Relaxed structures: K4H3Cl

One point defect at a time was put into K4H3Cl: H vacancy (site 1 of 2); K vacancy (next to 1 Cl and 5 H). The perfect cell has 48 atoms. Its lattice was held, and the atoms relaxed.

K4H3Cl (Cmmm), relaxed in r2SCAN:
{"group": "Cmmm", "cell": {"a": 8.319, "b": 11.761, "c": 4.147}, "sites": [["Cl", "2d", 0, 0, 0.5], ["H", "2c", 0, 0.5, 0.5], ["H", "4e", 0.25, 0.25, 0], ["K", "4g", 0.2322, 0.5, 0], ["K", "4j", 0, 0.2584, 0.5]]}

A neutral H vacancy (site 1 of 2) in K4H3Cl (Cmmm), 48-atom cell, spin-polarized, relaxed in r2SCAN:
{"group": "C2/m", "cell": {"a": 18.558, "b": 11.761, "c": 11.748, "beta": 108.29}, "sites": [["Cl", "2b", 0, 0.5, 0], ["Cl", "2c", 0, 0, 0.5], ["Cl", "4i", 0.1633, 0, 0.3319], ["Cl", "4i", 0.1677, 0.5, 0.8341], ["H", "2a", 0, 0, 0], ["H", "4i", 0.167, 0, 0.8336], ["H", "4i", 0.1671, 0.5, 0.3325], ["H", "8j", 0.0009, 0.2487, 0.7518], ["H", "8j", 0.1664, 0.25, 0.0833], ["H", "8j", 0.1683, 0.2485, 0.5842], ["K", "4g", 0, 0.2408, 0], ["K", "4h", 0, 0.2532, 0.5], ["K", "4i", 0.0054, 0.5, 0.2565], ["K", "4i", 0.0079, 0, 0.7636], ["K", "4i", 0.16, 0, 0.0711], ["K", "4i", 0.1667, 0.5, 0.5742], ["K", "4i", 0.173, 0, 0.5959], ["K", "4i", 0.1731, 0.5, 0.0954], ["K", "8j", 0.1652, 0.259, 0.3332], ["K", "8j", 0.1671, 0.2418, 0.8331]]}

A neutral H vacancy (site 1 of 2) in K4H3Cl (Cmmm), 48-atom cell, spin-polarized, relaxed in PBEsol:
{"group": "C2/m", "cell": {"a": 18.389, "b": 11.655, "c": 11.642, "beta": 108.26}, "sites": [["Cl", "2b", 0, 0.5, 0], ["Cl", "2c", 0, 0, 0.5], ["Cl", "4i", 0.1631, 0, 0.3319], ["Cl", "4i", 0.1676, 0.5, 0.8338], ["H", "2a", 0, 0, 0], ["H", "4i", 0.167, 0, 0.8337], ["H", "4i", 0.1671, 0.5, 0.3324], ["H", "8j", 0.001, 0.2487, 0.7518], ["H", "8j", 0.1664, 0.25, 0.0833], ["H", "8j", 0.1683, 0.2486, 0.5842], ["K", "4g", 0, 0.2408, 0], ["K", "4h", 0, 0.2531, 0.5], ["K", "4i", 0.0054, 0.5, 0.256], ["K", "4i", 0.0079, 0, 0.7637], ["K", "4i", 0.1601, 0, 0.0713], ["K", "4i", 0.1671, 0.5, 0.5743], ["K", "4i", 0.173, 0, 0.5959], ["K", "4i", 0.1732, 0.5, 0.0952], ["K", "8j", 0.1651, 0.259, 0.3332], ["K", "8j", 0.1671, 0.2419, 0.8331]]}

A neutral H vacancy (site 1 of 2) in K4H3Cl (Cmmm), 48-atom cell, spin-polarized, relaxed in r2SCAN+rVV10:
{"group": "C2/m", "cell": {"a": 18.421, "b": 11.676, "c": 11.661, "beta": 108.27}, "sites": [["Cl", "2b", 0, 0.5, 0], ["Cl", "2c", 0, 0, 0.5], ["Cl", "4i", 0.1633, 0, 0.3319], ["Cl", "4i", 0.1677, 0.5, 0.8342], ["H", "2a", 0, 0, 0], ["H", "4i", 0.167, 0.5, 0.3326], ["H", "4i", 0.1671, 0, 0.8336], ["H", "8j", 0.001, 0.2487, 0.7517], ["H", "8j", 0.1663, 0.25, 0.0833], ["H", "8j", 0.1683, 0.2486, 0.5842], ["K", "4g", 0, 0.2406, 0], ["K", "4h", 0, 0.2538, 0.5], ["K", "4i", 0.0055, 0.5, 0.2571], ["K", "4i", 0.0081, 0, 0.764], ["K", "4i", 0.1597, 0, 0.0706], ["K", "4i", 0.1664, 0.5, 0.5738], ["K", "4i", 0.1732, 0, 0.5962], ["K", "4i", 0.1733, 0.5, 0.0958], ["K", "8j", 0.1652, 0.2592, 0.3331], ["K", "8j", 0.1671, 0.2415, 0.8332]]}

A neutral K vacancy (next to 1 Cl and 5 H) in K4H3Cl (Cmmm), 48-atom cell, spin-polarized, relaxed in r2SCAN:
47
Lattice="-4.1594 -5.8805 -8.2948 -4.1594 5.8805 -8.2948 8.3189 0 -8.2948" pbc="T T T"
Cl -0.015 -0.016 -22.813
K -2.235 -0.018 -20.723
Cl 0 0.02 -18.663
H -4.145 -0.044 -18.624
H 2.103 -2.943 -16.568
K 2.235 -0.018 -16.603
H 2.065 2.933 -16.594
K -6.063 -0.094 -16.548
K -2.248 -0.099 -16.535
K -0.041 -3.053 -14.484
K 4.166 -2.846 -14.513
Cl 0.015 -0.016 -14.514
H 4.158 0.01 -14.525
H -4.159 0.251 -14.516
K 4.201 2.828 -14.547
K -4.159 2.933 -14.516
K -0.007 3.034 -14.519
H 6.202 -2.904 -12.457
K -6.071 -0.099 -12.497
K -2.255 -0.094 -12.484
K 6.118 0.072 -12.465
H 2.057 2.937 -12.464
H 2.094 -2.947 -12.438
K 2.24 0.004 -12.439
H -2.067 2.96 -12.443
H 6.04 2.925 -12.262
H -1.822 -2.985 -12.192
K -4.253 2.822 -10.47
K -4.134 -2.864 -10.422
K 4.159 -2.829 -10.368
H -4.174 -0.044 -10.408
Cl -0.005 -0.013 -10.39
H 4.159 -0.009 -10.368
K 4.159 2.848 -10.368
K 0.093 -3.059 -10.267
K -0.026 3.016 -10.315
H -2.338 2.896 -8.545
H 2.278 2.925 -8.475
H -2.092 -2.921 -8.294
H 2.117 -2.904 -8.28
K 6.079 0.004 -8.298
K -2.208 0.05 -8.294
K 2.201 0.072 -8.272
H 4.161 0.01 -6.212
Cl 0 0.076 -6.221
K 2.208 0.05 -4.149
Cl 0.005 -0.013 -2.053

A neutral K vacancy (next to 1 Cl and 5 H) in K4H3Cl (Cmmm), 48-atom cell, spin-polarized, relaxed in PBEsol:
47
Lattice="-4.1229 -5.8274 -8.2184 -4.1229 5.8274 -8.2184 8.2458 0 -8.2184" pbc="T T T"
Cl -0.017 -0.013 -22.6
K -2.216 -0.016 -20.53
Cl 0 0.024 -18.491
H -4.108 -0.047 -18.448
K 2.216 -0.016 -16.453
H 2.092 -2.914 -16.413
K -6.016 -0.103 -16.396
K -2.225 -0.113 -16.384
H 2.042 2.909 -16.439
K 4.136 -2.819 -14.381
Cl 0.017 -0.013 -14.383
H 4.121 0.012 -14.392
H -4.123 0.243 -14.382
K 4.171 2.806 -14.417
K -4.123 2.901 -14.382
K -0.014 3.008 -14.384
K -0.048 -3.022 -14.348
K -6.021 -0.113 -12.381
K -2.23 -0.103 -12.369
H 2.031 2.913 -12.352
H 2.081 -2.918 -12.326
H 6.147 -2.877 -12.34
K 2.22 0.006 -12.325
K 6.067 0.079 -12.35
H -2.046 2.934 -12.331
H -1.794 -2.951 -12.081
H 5.976 2.895 -12.146
K -4.208 2.798 -10.375
K -4.089 -2.841 -10.333
K 4.123 -2.802 -10.273
H -4.138 -0.047 -10.317
Cl -0.003 -0.012 -10.295
H 4.123 -0.01 -10.273
K 4.123 2.825 -10.273
K 0.085 -3.03 -10.171
K -0.034 2.987 -10.213
H -2.329 2.876 -8.465
H 2.27 2.895 -8.401
H -2.077 -2.894 -8.215
H 2.099 -2.877 -8.206
K 6.026 0.006 -8.221
K -2.186 0.057 -8.218
K 2.179 0.079 -8.196
H 4.125 0.012 -6.154
Cl 0 0.064 -6.164
K 2.186 0.057 -4.11
Cl 0.003 -0.012 -2.032

A neutral K vacancy (next to 1 Cl and 5 H) in K4H3Cl (Cmmm), 48-atom cell, spin-polarized, relaxed in r2SCAN+rVV10:
47
Lattice="-4.1293 -5.8378 -8.2328 -4.1293 5.8378 -8.2328 8.2585 0 -8.2328" pbc="T T T"
Cl -0.018 -0.015 -22.641
K -2.226 -0.018 -20.568
H -4.116 -0.041 -18.487
Cl 0 0.02 -18.524
K 2.226 -0.018 -16.48
H 2.053 2.91 -16.469
H 2.082 -2.924 -16.45
K -6.015 -0.094 -16.423
K -2.236 -0.096 -16.412
K -0.052 -3.034 -14.377
K 4.134 -2.823 -14.409
Cl 0.018 -0.015 -14.407
H 4.129 0.006 -14.416
H -4.129 0.245 -14.407
K 4.181 2.804 -14.437
K -0.005 3.014 -14.406
H 6.157 -2.884 -12.368
K -6.023 -0.096 -12.403
K -2.243 -0.094 -12.392
K 6.069 0.069 -12.37
H 2.047 2.914 -12.365
H 2.077 -2.927 -12.346
K 2.23 0.002 -12.347
H -2.054 2.936 -12.349
H 6.006 2.906 -12.177
H -1.818 -2.959 -12.109
K -4.103 -2.842 -10.352
K -4.221 2.795 -10.393
K 4.129 -2.805 -10.291
H -4.142 -0.041 -10.327
Cl -0.004 -0.017 -10.315
H 4.129 -0.008 -10.291
K 4.129 2.824 -10.291
K 0.091 -3.043 -10.189
K -0.026 2.995 -10.23
H -2.311 2.879 -8.473
H 2.252 2.906 -8.405
H -2.075 -2.902 -8.233
H 2.102 -2.884 -8.214
K -2.197 0.046 -8.234
K 6.028 0.002 -8.234
K 2.19 0.069 -8.212
K 0 -2.914 -6.175
H 4.129 0.006 -6.166
Cl 0 0.103 -6.175
K 2.197 0.046 -4.116
Cl 0.004 -0.017 -2.034
